Relaxed structures from a DFT study of C on Zr's site in Pb2ZrTiO6 (R3m)

They can include metastable forms and reference structures, such as a clean host or a free molecule. Learned potentials proposed many of the starting structures, and made any amorphous part.

A periodic cell (CO36Pb12Ti6Zr5), relaxed in r2SCAN:
60
Lattice="5.7339 -6.621 -4.7477 -2.867 8.2762 -4.7477 5.7339 6.621 4.7477" pbc="T T T"
O 3.013 0.208 -7.629
O 1.655 2.515 -7.609
O 4.607 2.653 -7.623
Ti 2.788 1.61 -6.141
O 5.678 -1.621 -5.359
O 1.448 5.764 -5.368
O 4.317 0.866 -5.296
O 2.887 3.307 -5.281
O 7.116 5.745 -5.315
O 4.324 5.772 -5.31
Pb 2.913 -1.677 -4.793
Pb 5.719 3.336 -4.707
Zr 5.814 -0.015 -3.892
Zr 2.837 5.02 -3.913
Zr 8.601 5.111 -3.947
O 7.254 -1.096 -2.91
O 4.263 -0.892 -2.894
O 5.8 1.755 -2.858
O 1.29 4.128 -2.918
O 7.106 4.183 -2.872
O 2.691 6.841 -2.931
O 4.086 9.138 -2.881
O 1.115 9.261 -2.893
C -0.002 9.919 -2.925
O 4.392 4.246 -2.839
Pb 5.732 -3.291 -2.462
Pb 8.677 1.889 -2.512
Pb 5.711 6.411 -2.474
Pb 0.004 6.682 -2.441
Pb 2.888 1.635 -2.269
Ti 2.87 -1.71 -1.565
Ti 8.582 -1.544 -1.454
Ti 5.814 3.292 -1.49
Ti -0.047 3.362 -1.541
Ti 2.942 8.215 -1.445
O 1.345 2.525 -0.651
O 2.868 -0.092 -0.647
O 8.603 0.013 -0.568
O 4.384 2.524 -0.625
O 7.226 2.525 -0.556
O 10.001 2.512 -0.576
O 5.77 4.992 -0.593
O 4.297 7.407 -0.571
O 1.414 7.47 -0.592
O 2.822 9.896 -0.56
O 4.328 12.325 -0.604
O 7.159 7.434 -0.518
Pb 5.374 0.173 -0.094
Pb 0.385 0.301 -0.083
Pb 2.875 4.512 -0.091
Pb 5.728 9.936 -0.032
Zr 8.622 1.581 0.889
Zr 5.672 6.526 0.911
O 8.627 3.38 1.819
O 4.195 5.494 1.845
O 4.288 10.642 1.826
O 2.873 2.934 1.851
O 7.22 5.694 1.879
O 5.623 8.311 1.872
Pb 5.735 3.242 2.272

A periodic cell (CO36Pb12Ti6Zr5, charge +2), relaxed in r2SCAN:
60
Lattice="5.7339 -6.621 -4.7477 -2.867 8.2762 -4.7477 5.7339 6.621 4.7477" pbc="T T T"
O 3.21 0.371 -7.861
O 1.847 2.553 -7.823
O 4.671 2.775 -7.467
Ti 2.827 1.614 -6.118
O 5.609 -1.676 -5.301
O 4.284 0.829 -5.295
O 2.757 3.268 -5.269
O 4.323 5.731 -5.309
O 1.417 5.839 -5.324
O 7.139 5.81 -5.318
Pb 2.891 -1.629 -4.823
Pb 5.766 3.371 -4.697
Zr 8.6 5.102 -4.001
Zr 5.789 -0.005 -3.882
Zr 2.811 4.976 -3.919
O 7.214 -1.116 -2.904
O 5.87 1.774 -2.874
O 4.371 4.199 -2.865
O 2.773 6.807 -2.92
O 1.159 9.18 -2.891
O 4.112 9.157 -2.89
C 0.122 9.94 -2.866
O 4.191 -0.766 -2.81
O 1.286 4.12 -2.833
O 7.11 4.269 -2.849
Pb 8.646 1.866 -2.572
Pb 5.71 -3.178 -2.469
Pb 5.612 6.385 -2.511
Pb 0.115 6.625 -2.472
Pb 2.884 1.591 -2.272
Ti 2.823 -1.775 -1.584
Ti -0.123 3.373 -1.559
Ti 5.77 3.284 -1.494
Ti 8.565 -1.549 -1.449
Ti 2.921 8.228 -1.435
O 4.371 2.455 -0.658
O 4.354 12.186 -0.662
O 2.474 -0.125 -0.602
O 8.46 0.005 -0.554
O 9.955 2.467 -0.638
O 5.607 4.981 -0.604
O 1.422 7.414 -0.589
O 7.175 7.359 -0.615
O 4.29 7.463 -0.551
O 1.227 2.393 -0.545
O 7.201 2.556 -0.517
O 2.755 9.885 -0.518
Pb 2.92 4.536 -0.061
Pb 5.617 0.145 -0.049
Pb 5.712 9.895 -0.043
Pb 0.598 0.471 0.247
Zr 8.619 1.628 0.819
Zr 5.66 6.53 0.893
O 8.756 3.382 1.826
O 4.148 5.534 1.827
O 7.171 5.573 1.809
O 4.284 10.652 1.831
O 3.085 2.946 1.87
O 5.661 8.306 1.855
Pb 5.721 3.294 2.2

A periodic cell (CO36Pb12Ti6Zr5, charge -2), relaxed in r2SCAN:
60
Lattice="5.7339 -6.621 -4.7477 -2.867 8.2762 -4.7477 5.7339 6.621 4.7477" pbc="T T T"
O 4.635 2.545 -7.776
O 1.7 2.524 -7.582
O 3.089 0.159 -7.532
O 5.435 5.05 -6.886
Ti 2.809 1.591 -6.186
O 1.481 5.792 -5.379
O 5.668 -1.644 -5.341
O 4.373 0.973 -5.293
O 3.02 3.399 -5.341
O 7.111 6.08 -4.997
Pb 5.772 3.205 -4.944
O 4.233 6.13 -4.912
Zr 5.818 -0.052 -3.904
Zr 2.825 4.966 -3.855
Zr 8.615 5.088 -3.949
C 0.054 9.699 -3.389
O 5.928 1.781 -2.954
O 4.147 -0.802 -2.92
O 1.25 4.098 -2.927
O 7.089 4.271 -2.876
O 1.097 9.129 -2.893
O 4.111 9.204 -2.868
O 4.398 4.229 -2.845
O 2.673 6.816 -2.827
Pb 5.676 6.293 -2.712
O 7.067 -0.893 -2.64
Pb 8.663 1.638 -2.486
Pb 0.027 6.746 -2.481
Pb 5.917 -3.331 -2.408
Pb 2.906 1.441 -2.438
Ti 2.924 -1.711 -1.574
Ti 5.84 3.267 -1.593
Ti -0.087 3.395 -1.586
Ti 2.906 8.193 -1.474
Ti 8.639 -1.593 -1.422
O 4.479 2.313 -0.846
O 1.254 2.389 -0.766
O 2.697 -0.125 -0.711
O 10.002 2.489 -0.574
O 5.749 4.952 -0.577
O 1.4 7.509 -0.556
O 2.721 9.973 -0.626
O 4.318 12.287 -0.639
O 8.394 0.167 -0.517
O 7.243 2.627 -0.539
O 4.272 7.526 -0.537
O 7.233 7.491 -0.456
Pb 5.872 -0.04 -0.195
Pb 0.377 0.235 -0.21
Pb 8.492 4.906 -0.115
Pb 5.69 9.826 -0.018
Pb 2.938 3.603 0.235
Zr 5.595 6.487 0.84
Zr 8.739 1.599 0.877
O 8.491 3.403 1.811
O 7.153 5.685 1.825
O 5.612 8.309 1.795
O 4.291 10.617 1.816
O 4.141 5.79 2.037
Pb 5.979 3.125 2.21

A periodic cell (CO36Pb12Ti6Zr5, charge -1, atomic moments summing to 0.7 μB), relaxed in r2SCAN:
60
Lattice="5.7339 -6.621 -4.7477 -2.867 8.2762 -4.7477 5.7339 6.621 4.7477" pbc="T T T"
O 3.08 0.195 -7.651
O 4.651 2.531 -7.662
O 1.712 2.521 -7.597
Ti 2.805 1.594 -6.182
O 5.69 -1.663 -5.314
O 4.331 0.86 -5.325
O 3.049 3.329 -5.343
O 1.389 5.679 -5.339
O 7.089 5.894 -5.151
O 4.196 5.977 -5.23
Pb 5.728 3.241 -4.829
Zr 5.733 -0.032 -3.907
Zr 2.831 4.966 -3.907
Zr 8.589 5.02 -3.946
C 0.069 9.528 -3.287
O 4.187 -0.909 -2.878
O 5.758 1.808 -2.905
O 1.344 4.092 -2.878
O 4.436 4.267 -2.89
O 2.793 6.797 -2.889
O 4.1 9.177 -2.867
O 7.092 4.237 -2.822
O 1.183 9.182 -2.845
O 7.15 -0.753 -2.737
Pb 5.67 6.315 -2.572
Pb 5.974 -3.319 -2.467
Pb 8.586 1.472 -2.492
Pb -0.039 6.488 -2.452
Pb 2.885 1.555 -2.2
Ti 2.907 -1.724 -1.558
Ti 8.656 -1.675 -1.521
Ti -0.089 3.285 -1.539
Ti 5.796 3.268 -1.518
Ti 2.906 8.179 -1.443
O 4.313 2.6 -0.669
O 2.721 -0.149 -0.632
O 1.327 2.509 -0.625
O 9.97 2.486 -0.571
O 5.743 5.005 -0.569
O 2.787 9.922 -0.575
O 4.276 12.303 -0.646
O 8.413 0.075 -0.502
O 7.156 2.526 -0.512
O 1.409 7.483 -0.547
O 4.281 7.474 -0.535
O 7.203 7.475 -0.499
Pb 5.927 -0.069 -0.174
Pb 0.35 0.083 -0.144
Pb 2.846 4.341 -0.072
Pb 8.533 4.889 -0.067
Pb 5.695 9.943 -0.021
Zr 8.714 1.568 0.895
Zr 5.681 6.567 0.872
O 8.469 3.374 1.808
O 4.403 10.776 1.829
O 7.18 5.696 1.852
O 5.651 8.375 1.855
O 4.168 5.884 2.025
O 2.705 3.512 2.06
Pb 5.915 3.136 2.179

A periodic cell (CO36Pb12Ti6Zr5, charge +1, atomic moments summing to 0.9 μB), relaxed in r2SCAN:
60
Lattice="5.7339 -6.621 -4.7477 -2.867 8.2762 -4.7477 5.7339 6.621 4.7477" pbc="T T T"
O 3.119 0.266 -7.706
O 1.708 2.511 -7.668
O 4.614 2.735 -7.58
Ti 2.803 1.608 -6.135
O 1.455 5.812 -5.36
O 5.603 -1.641 -5.336
O 4.326 0.879 -5.303
O 2.813 3.292 -5.275
O 4.334 5.722 -5.313
O 7.135 5.793 -5.315
Pb 2.9 -1.653 -4.799
Pb 5.735 3.362 -4.707
Zr 8.594 5.12 -3.964
Zr 5.805 -0.014 -3.888
Zr 2.819 5.002 -3.915
O 7.224 -1.136 -2.913
O 4.203 -0.802 -2.867
O 5.837 1.762 -2.866
O 1.262 4.149 -2.886
O 7.095 4.226 -2.865
O 2.766 6.828 -2.932
O 1.112 9.156 -2.886
O 4.081 9.169 -2.903
C 0.057 9.907 -2.906
O 4.366 4.213 -2.845
Pb 5.712 -3.271 -2.46
Pb 8.664 1.892 -2.534
Pb 5.641 6.408 -2.486
Pb 0.028 6.68 -2.459
Pb 2.916 1.613 -2.277
Ti 2.859 -1.727 -1.565
Ti -0.074 3.377 -1.552
Ti 5.805 3.297 -1.492
Ti 8.563 -1.548 -1.448
Ti 2.923 8.228 -1.437
O 2.697 -0.1 -0.632
O 8.486 0.001 -0.554
O 1.325 2.523 -0.609
O 4.393 2.482 -0.636
O 10.002 2.46 -0.601
O 5.68 4.991 -0.599
O 1.433 7.42 -0.587
O 7.185 7.377 -0.551
O 4.311 7.466 -0.562
O 2.767 9.893 -0.555
O 4.355 12.251 -0.617
O 7.232 2.558 -0.548
Pb 2.899 4.488 -0.065
Pb 5.525 0.182 -0.048
Pb 0.468 0.379 0.009
Pb 5.712 9.922 -0.037
Zr 8.637 1.605 0.86
Zr 5.664 6.529 0.907
O 8.715 3.385 1.814
O 4.162 5.52 1.838
O 4.261 10.612 1.819
O 3.034 2.917 1.859
O 7.177 5.609 1.854
O 5.67 8.305 1.872
Pb 5.729 3.284 2.255

A periodic cell (CO36Pb12Ti6Zr5, charge -2), relaxed in r2SCAN:
60
Lattice="5.7339 -6.621 -4.7477 -2.867 8.2762 -4.7477 5.7339 6.621 4.7477" pbc="T T T"
O 4.19 2.442 -6.914
Ti 2.85 1.636 -6.101
O 5.529 -1.505 -5.48
O 1.447 5.586 -5.422
O 4.307 5.622 -5.401
O 7.042 5.709 -5.245
Pb 5.889 3.409 -5.006
Pb 2.986 -1.586 -4.912
O 3.972 0.695 -4.857
O 2.592 3.139 -4.884
Pb 0.197 3.289 -4.941
Zr 5.824 -0.044 -3.956
Zr 8.611 5.142 -3.958
Zr 2.917 5.033 -3.947
C 0.261 10.028 -3.397
O 4.398 -1.231 -2.952
O 1.267 9.315 -2.965
O 7.235 -1.162 -2.933
O 7.097 4.005 -2.94
O 1.162 4.359 -2.917
O 2.622 6.794 -2.891
O 4.089 9.12 -2.855
O 5.639 1.593 -2.776
O 4.295 4.091 -2.807
Pb 3.151 1.78 -2.678
Pb 5.804 -3.172 -2.562
Pb 8.671 1.978 -2.59
Pb 0.225 6.574 -2.591
O 8.425 6.62 -2.599
O 7.089 9.042 -2.636
Pb 5.945 6.727 -2.426
Ti 2.918 -1.766 -1.626
Ti -0.051 3.393 -1.617
Ti 8.634 -1.552 -1.493
Ti 5.841 3.395 -1.536
Ti 2.954 8.247 -1.506
O 3.204 -0.152 -0.788
O 4.445 2.55 -0.606
O 7.193 2.466 -0.603
O 1.386 2.852 -0.644
O 5.751 4.989 -0.561
O 1.27 7.556 -0.643
O 2.736 9.928 -0.589
O 8.525 -0.063 -0.522
O 10.01 2.563 -0.514
O 4.151 7.426 -0.474
O 6.894 7.456 -0.467
O 4.336 12.429 -0.517
Pb 5.484 0.35 -0.26
Pb 3.04 4.534 -0.167
Pb 1.279 0.719 0.199
Zr 8.682 1.601 0.816
Zr 5.734 6.59 0.989
O 3.057 2.969 1.816
O 8.437 3.3 1.868
O 4.203 5.53 1.915
O 7.291 5.743 1.898
O 5.633 8.391 1.936
O 4.154 10.629 1.88
Pb 5.867 3.223 2.239

A periodic cell (CO36Pb12Ti6Zr5, charge +2), relaxed in HSE06:
60
Lattice="5.7339 -6.621 -4.7477 -2.867 8.2762 -4.7477 5.7339 6.621 4.7477" pbc="T T T"
O 3.2 0.364 -7.873
O 1.872 2.573 -7.879
O 4.707 2.766 -7.47
Ti 2.83 1.62 -6.092
O 5.651 -1.683 -5.312
O 4.263 0.823 -5.294
O 2.782 3.269 -5.278
O 1.4 5.827 -5.324
O 4.308 5.782 -5.318
O 7.141 5.815 -5.329
Pb 2.883 -1.622 -4.792
Pb 5.76 3.366 -4.675
Zr 8.599 5.096 -4.003
Zr 5.776 0.001 -3.864
Zr 2.814 4.969 -3.906
O 7.219 -1.086 -2.902
O 5.839 1.779 -2.894
O 4.387 4.212 -2.888
O 7.124 4.249 -2.868
O 2.762 6.797 -2.919
O 4.143 9.124 -2.906
O 1.174 9.207 -2.896
C 0.14 9.946 -2.87
O 4.199 -0.797 -2.824
O 1.307 4.104 -2.836
Pb 8.631 1.896 -2.566
Pb 5.618 6.38 -2.503
Pb 5.726 -3.142 -2.446
Pb 0.128 6.608 -2.442
Pb 2.856 1.591 -2.215
Ti 2.817 -1.799 -1.574
Ti -0.142 3.371 -1.551
Ti 5.754 3.274 -1.479
Ti 8.585 -1.534 -1.428
Ti 2.929 8.217 -1.415
O 4.361 2.488 -0.683
O 9.89 2.544 -0.671
O 4.34 12.181 -0.686
O 2.434 -0.157 -0.614
O 8.509 0.005 -0.562
O 1.142 2.33 -0.567
O 5.628 4.984 -0.617
O 1.428 7.406 -0.588
O 4.268 7.422 -0.562
O 7.174 7.392 -0.625
O 7.168 2.523 -0.517
O 2.793 9.867 -0.533
Pb 5.678 0.121 -0.015
Pb 2.923 4.611 -0.028
Pb 5.713 9.886 -0.013
Pb 0.639 0.448 0.304
Zr 8.624 1.647 0.809
Zr 5.663 6.531 0.899
O 8.722 3.372 1.833
O 4.147 5.541 1.815
O 7.17 5.569 1.788
O 5.61 8.311 1.82
O 4.309 10.693 1.816
O 3.076 2.936 1.857
Pb 5.727 3.265 2.213

A periodic cell (CO36Pb12Ti6Zr5, charge +1, net moment 1 μB), relaxed in HSE06:
60
Lattice="5.7339 -6.621 -4.7477 -2.867 8.2762 -4.7477 5.7339 6.621 4.7477" pbc="T T T"
O 3.119 0.274 -7.736
O 1.76 2.54 -7.73
O 4.644 2.736 -7.578
Ti 2.807 1.614 -6.122
O 1.43 5.815 -5.353
O 5.65 -1.653 -5.336
O 4.3 0.862 -5.312
O 2.821 3.29 -5.29
O 4.319 5.769 -5.323
O 7.136 5.791 -5.33
Pb 2.902 -1.642 -4.767
Pb 5.728 3.353 -4.683
Zr 8.593 5.118 -3.965
Zr 5.802 -0.009 -3.871
Zr 2.819 4.998 -3.906
O 7.228 -1.092 -2.904
O 4.214 -0.82 -2.867
O 5.817 1.763 -2.888
O 1.285 4.122 -2.885
O 4.373 4.216 -2.878
O 7.101 4.219 -2.883
O 2.761 6.813 -2.927
O 4.122 9.13 -2.917
O 1.118 9.181 -2.896
C 0.071 9.916 -2.912
Pb 8.673 1.903 -2.53
Pb 5.638 6.397 -2.478
Pb 5.723 -3.227 -2.436
Pb 0.039 6.667 -2.428
Pb 2.897 1.612 -2.238
Ti 2.835 -1.748 -1.559
Ti 5.799 3.292 -1.484
Ti -0.089 3.376 -1.54
Ti 8.58 -1.535 -1.431
Ti 2.934 8.214 -1.415
O 4.399 2.5 -0.67
O 2.61 -0.127 -0.642
O 8.522 0 -0.56
O 1.259 2.46 -0.614
O 7.211 2.53 -0.557
O 9.963 2.503 -0.63
O 5.686 4.99 -0.613
O 1.437 7.417 -0.588
O 4.288 7.428 -0.568
O 7.182 7.409 -0.573
O 2.8 9.875 -0.568
O 4.34 12.244 -0.642
Pb 5.58 0.168 -0.003
Pb 2.894 4.536 -0.032
Pb 5.709 9.906 -0.002
Pb 0.497 0.401 0.098
Zr 8.642 1.623 0.852
Zr 5.662 6.526 0.911
O 3.024 2.911 1.85
O 8.685 3.381 1.822
O 4.156 5.524 1.826
O 7.174 5.597 1.821
O 5.631 8.305 1.84
O 4.287 10.65 1.816
Pb 5.731 3.262 2.266

A periodic cell (CO36Pb12Ti6Zr5), relaxed in HSE06:
60
Lattice="5.7339 -6.621 -4.7477 -2.867 8.2762 -4.7477 5.7339 6.621 4.7477" pbc="T T T"
O 2.992 0.203 -7.631
O 1.642 2.514 -7.623
O 4.62 2.653 -7.641
Ti 2.769 1.61 -6.126
O 5.686 -1.625 -5.367
O 1.448 5.766 -5.382
O 4.294 0.864 -5.313
O 2.875 3.304 -5.297
O 4.317 5.796 -5.329
O 7.126 5.77 -5.324
Pb 2.914 -1.677 -4.761
Pb 5.716 3.333 -4.693
Zr 5.814 -0.014 -3.88
Zr 2.835 5.021 -3.909
Zr 8.597 5.114 -3.933
O 7.256 -1.075 -2.908
O 4.268 -0.908 -2.918
O 5.803 1.756 -2.881
O 1.288 4.135 -2.932
O 4.393 4.25 -2.871
O 7.102 4.178 -2.892
O 2.707 6.831 -2.934
O 4.102 9.125 -2.884
O 1.112 9.261 -2.904
C 0.005 9.915 -2.94
Pb 8.687 1.893 -2.489
Pb 5.709 6.417 -2.458
Pb 5.732 -3.287 -2.442
Pb 0.001 6.687 -2.418
Pb 2.895 1.641 -2.239
Ti 2.867 -1.716 -1.552
Ti 5.824 3.296 -1.488
Ti -0.048 3.371 -1.533
Ti 8.588 -1.53 -1.43
Ti 2.953 8.203 -1.425
O 2.872 -0.119 -0.682
O 1.321 2.537 -0.679
O 4.412 2.543 -0.655
O 8.606 0.007 -0.559
O 7.217 2.52 -0.573
O 10.004 2.508 -0.594
O 5.76 4.992 -0.605
O 4.285 7.391 -0.568
O 1.426 7.453 -0.6
O 2.831 9.879 -0.581
O 4.321 12.334 -0.609
O 7.159 7.438 -0.522
Pb 5.402 0.164 -0.056
Pb 0.364 0.306 -0.05
Pb 2.881 4.533 -0.05
Pb 5.723 9.93 0.001
Zr 8.618 1.588 0.903
Zr 5.677 6.523 0.923
O 2.877 2.918 1.84
O 8.62 3.376 1.811
O 4.194 5.509 1.847
O 4.289 10.653 1.817
O 7.214 5.674 1.863
O 5.613 8.305 1.858
Pb 5.741 3.239 2.305

A periodic cell (CO36Pb12Ti6Zr5, charge -1, net moment 1 μB), relaxed in HSE06:
60
Lattice="5.7339 -6.621 -4.7477 -2.867 8.2762 -4.7477 5.7339 6.621 4.7477" pbc="T T T"
O 3.061 0.182 -7.654
O 4.656 2.534 -7.682
O 1.699 2.502 -7.606
Ti 2.789 1.589 -6.167
O 3.023 3.329 -5.352
O 5.684 -1.654 -5.331
O 4.316 0.864 -5.337
O 1.389 5.713 -5.336
O 7.092 5.894 -5.164
O 4.191 5.98 -5.25
Pb 5.714 3.231 -4.793
Zr 5.731 -0.03 -3.897
Zr 2.824 4.975 -3.904
Zr 8.595 5.01 -3.938
C 0.066 9.524 -3.297
O 4.193 -0.913 -2.895
O 5.74 1.809 -2.921
O 1.334 4.103 -2.898
O 4.431 4.278 -2.913
O 2.799 6.797 -2.892
O 1.169 9.182 -2.871
O 4.113 9.164 -2.883
O 7.156 -0.732 -2.76
O 7.085 4.231 -2.849
Pb 5.674 6.299 -2.558
Pb 8.579 1.465 -2.463
Pb 5.978 -3.313 -2.437
Pb -0.044 6.484 -2.421
Pb 2.888 1.565 -2.182
Ti 2.91 -1.729 -1.548
Ti 8.668 -1.678 -1.506
Ti -0.088 3.28 -1.521
Ti 5.802 3.271 -1.512
Ti 2.917 8.165 -1.423
O 2.717 -0.158 -0.669
O 4.324 2.623 -0.686
O 1.319 2.533 -0.644
O 9.981 2.484 -0.572
O 5.736 5.009 -0.589
O 1.416 7.487 -0.563
O 2.798 9.915 -0.596
O 4.267 12.326 -0.65
O 8.436 0.078 -0.511
O 7.147 2.525 -0.538
O 4.269 7.467 -0.528
O 7.205 7.48 -0.507
Pb 5.939 -0.062 -0.136
Pb 0.34 0.05 -0.119
Pb 2.85 4.359 -0.045
Pb 8.545 4.888 -0.019
Pb 5.707 9.931 0.015
Zr 8.721 1.57 0.903
Zr 5.683 6.561 0.883
O 8.487 3.368 1.811
O 7.178 5.684 1.825
O 5.654 8.37 1.848
O 4.397 10.769 1.821
O 4.182 5.875 2.02
O 2.705 3.549 2.063
Pb 5.94 3.112 2.214

A periodic cell (CO36Pb12Ti6Zr5, charge -2), relaxed in HSE06:
60
Lattice="5.7339 -6.621 -4.7477 -2.867 8.2762 -4.7477 5.7339 6.621 4.7477" pbc="T T T"
O 1.694 2.537 -7.581
O 3.06 0.165 -7.546
Pb 3.052 4.96 -7.108
O 5.422 5.091 -6.911
Ti 2.794 1.587 -6.183
O 1.441 5.793 -5.359
O 5.683 -1.648 -5.343
O 4.357 0.968 -5.322
O 3.014 3.402 -5.34
O 7.101 6.028 -5.018
O 4.198 6.139 -4.957
Pb 5.769 3.195 -4.915
Zr 5.824 -0.053 -3.895
Zr 8.62 5.092 -3.927
Zr 2.828 4.982 -3.848
C 0.045 9.706 -3.404
O -1.102 9.182 -3.057
O 5.88 1.795 -2.984
O 4.158 -0.816 -2.929
O 1.264 4.09 -2.933
O 4.408 4.249 -2.871
O 7.097 4.253 -2.882
O 1.08 9.148 -2.922
O 4.121 9.191 -2.872
O 2.679 6.821 -2.825
O 7.098 -0.825 -2.657
Pb 5.687 6.262 -2.687
Pb 3.116 11.365 -2.506
Pb 2.936 1.428 -2.432
Pb 8.658 1.612 -2.438
Pb 0.017 6.764 -2.446
Ti 2.916 -1.722 -1.569
Ti 5.848 3.267 -1.581
Ti -0.089 3.404 -1.568
Ti 8.653 -1.605 -1.412
Ti 2.923 8.171 -1.449
O 4.479 2.342 -0.867
O 1.24 2.394 -0.788
O 2.692 -0.135 -0.75
O 4.292 12.311 -0.65
O 9.998 2.5 -0.579
O 7.233 2.599 -0.572
O 5.75 4.955 -0.598
O 1.396 7.519 -0.571
O 2.745 9.955 -0.63
O 8.428 0.161 -0.499
O 4.259 7.487 -0.542
O 7.237 7.5 -0.478
Pb 5.901 -0.047 -0.154
Pb 0.389 0.244 -0.204
Pb 8.496 4.91 -0.064
Pb 5.701 9.824 0.023
Pb 2.922 3.6 0.232
Zr 8.742 1.601 0.892
Zr 5.589 6.474 0.858
O 8.496 3.403 1.809
O 7.16 5.688 1.794
O 5.597 8.304 1.776
O 4.318 10.651 1.814
O 4.166 5.776 2.053

A periodic cell (CO36Pb12Ti6Zr5, charge +1, net moment 1 μB), relaxed in HSE06:
60
Lattice="5.7339 -6.621 -4.7477 -2.867 8.2762 -4.7477 5.7339 6.621 4.7477" pbc="T T T"
O 2.981 0.198 -7.625
O 4.583 2.685 -7.631
Ti 2.77 1.601 -6.124
O 5.691 -1.638 -5.362
O 1.43 5.686 -5.412
O 4.296 0.85 -5.306
O 2.872 3.281 -5.277
O 4.322 5.775 -5.33
O 7.14 5.769 -5.34
Pb 2.946 -1.656 -4.769
Pb 5.676 3.335 -4.677
Zr 5.817 -0.009 -3.87
Zr 2.828 4.997 -3.944
Zr 8.595 5.112 -3.93
O 2.613 6.89 -3.036
O 3.992 9.156 -2.988
O 7.282 -1.098 -2.938
O 4.301 -0.944 -2.921
O 5.825 1.758 -2.89
O 1.27 4.148 -2.94
O 7.074 4.205 -2.891
O 7.359 9.128 -2.89
C -0.04 9.942 -2.911
O 4.348 4.223 -2.839
O 1.067 9.278 -2.819
Pb 5.737 -3.259 -2.476
Pb 8.751 1.858 -2.52
Pb 5.712 6.404 -2.469
Pb -0.046 6.649 -2.429
Pb 2.915 1.631 -2.24
Ti 2.882 -1.758 -1.558
Ti 5.894 3.289 -1.496
Ti -0.016 3.366 -1.539
Ti 8.581 -1.541 -1.425
Ti 2.919 8.218 -1.411
O 1.348 2.523 -0.701
O 3.055 -0.133 -0.637
O 8.616 -0.004 -0.564
O 4.525 2.396 -0.594
O 10.041 2.458 -0.585
O 7.292 2.559 -0.608
O 5.771 4.96 -0.592
O 1.448 7.406 -0.604
O 4.279 7.372 -0.618
O 2.852 9.861 -0.565
O 4.336 12.346 -0.595
O 7.159 7.416 -0.534
Pb 0.262 0.342 -0.018
Pb 2.864 4.602 -0.02
Pb 5.71 9.939 -0.019
Pb 5.216 0.272 0.1
Zr 8.604 1.596 0.868
Zr 5.708 6.531 0.911
O 2.861 2.94 1.84
O 8.604 3.375 1.81
O 4.208 5.521 1.836
O 5.609 8.313 1.834
O 4.276 10.654 1.835
O 7.243 5.723 1.905
Pb 5.709 3.303 2.307

A periodic cell (CO36Pb12Ti6Zr5, charge -2), relaxed in HSE06:
60
Lattice="5.7339 -6.621 -4.7477 -2.867 8.2762 -4.7477 5.7339 6.621 4.7477" pbc="T T T"
O 4.155 2.418 -6.947
Ti 2.862 1.64 -6.1
O 5.553 -1.516 -5.478
O 1.447 5.603 -5.424
O 4.297 5.643 -5.4
O 7.037 5.71 -5.254
Pb 5.906 3.421 -4.966
Pb 2.992 -1.571 -4.876
O 3.982 0.695 -4.883
O 2.596 3.148 -4.908
Pb 0.213 3.283 -4.908
Zr 5.828 -0.046 -3.946
Zr 2.912 5.038 -3.932
Zr 8.608 5.144 -3.94
C 0.251 10.026 -3.412
O 4.392 -1.22 -2.96
O 7.083 4.009 -2.953
O 1.245 9.317 -2.995
O 7.234 -1.16 -2.932
O 1.166 4.346 -2.925
O 2.623 6.795 -2.889
O 4.078 9.116 -2.866
O 5.648 1.597 -2.812
O 4.293 4.089 -2.833
Pb 3.208 1.802 -2.679
Pb 8.683 2.004 -2.552
Pb 0.236 6.568 -2.554
O 8.417 6.615 -2.614
O 7.064 9.027 -2.644
Pb 5.799 -3.152 -2.531
Pb 5.97 6.743 -2.417
Ti 2.914 -1.767 -1.609
Ti -0.055 3.387 -1.603
Ti 8.646 -1.532 -1.47
Ti 5.842 3.404 -1.518
Ti 2.967 8.244 -1.488
O 3.192 -0.176 -0.799
O 1.365 2.853 -0.659
O 7.188 2.477 -0.616
O 4.45 2.551 -0.648
O 5.741 4.978 -0.558
O 1.287 7.538 -0.642
O 2.728 9.92 -0.603
O 8.531 -0.063 -0.525
O 10 2.554 -0.534
O 4.149 7.438 -0.481
O 6.902 7.439 -0.463
O 4.324 12.41 -0.54
Pb 5.459 0.361 -0.234
Pb 3.03 4.514 -0.135
Pb 1.277 0.717 0.192
Zr 8.68 1.604 0.837
Zr 5.735 6.591 1
O 3.043 2.953 1.787
O 8.443 3.3 1.866
O 4.194 5.546 1.919
O 7.281 5.726 1.885
O 5.647 8.388 1.924
O 4.154 10.634 1.87
Pb 5.894 3.202 2.263

A periodic cell (CO36Pb12Ti6Zr5, charge +2), relaxed in DD-RSH-CAM:
60
Lattice="5.7339 -6.621 -4.7477 -2.867 8.2762 -4.7477 5.7339 6.621 4.7477" pbc="T T T"
O 3.192 0.373 -7.874
O 1.886 2.586 -7.886
O 4.728 2.757 -7.486
Ti 2.824 1.624 -6.08
O 5.666 -1.685 -5.332
O 4.259 0.821 -5.301
O 2.806 3.274 -5.281
O 1.389 5.811 -5.34
O 4.294 5.815 -5.325
O 7.135 5.805 -5.327
Pb 2.885 -1.617 -4.77
Pb 5.757 3.371 -4.672
Pb -2.216 8.724 -4.423
Zr 8.606 5.105 -4.002
Zr 5.778 -0.002 -3.862
Zr 2.804 4.969 -3.903
O 7.221 -1.073 -2.888
O 5.821 1.782 -2.903
O 4.401 4.236 -2.904
O 7.139 4.224 -2.886
O 2.751 6.797 -2.912
O 4.148 9.117 -2.915
O 1.179 9.223 -2.892
C 0.147 9.945 -2.873
O 4.207 -0.834 -2.843
O 1.304 4.091 -2.848
Pb 8.629 1.91 -2.554
Pb 5.618 6.372 -2.484
Pb 5.724 -3.123 -2.426
Pb 0.128 6.601 -2.411
Pb 2.854 1.596 -2.183
Ti 2.803 -1.808 -1.579
Ti -0.146 3.369 -1.557
Ti 5.762 3.277 -1.493
Ti 8.592 -1.521 -1.416
Ti 2.935 8.204 -1.407
O 4.365 2.52 -0.703
O 9.877 2.569 -0.676
O 4.323 12.196 -0.689
O 2.411 -0.168 -0.624
O 8.537 0.015 -0.561
O 1.109 2.291 -0.598
O 5.65 4.979 -0.624
O 1.43 7.413 -0.59
O 4.269 7.39 -0.577
O 7.176 7.406 -0.613
O 2.821 9.861 -0.55
O 7.157 2.501 -0.537
Pb 5.692 0.119 0.02
Pb 2.93 4.621 0.004
Pb 5.702 9.881 0.006
Zr 8.633 1.656 0.798
Zr 5.66 6.525 0.901
O 8.688 3.37 1.832
O 4.152 5.528 1.823
O 7.173 5.584 1.789
O 5.578 8.308 1.806
O 4.318 10.702 1.81
O 3.068 2.925 1.853
Pb 5.724 3.247 2.234
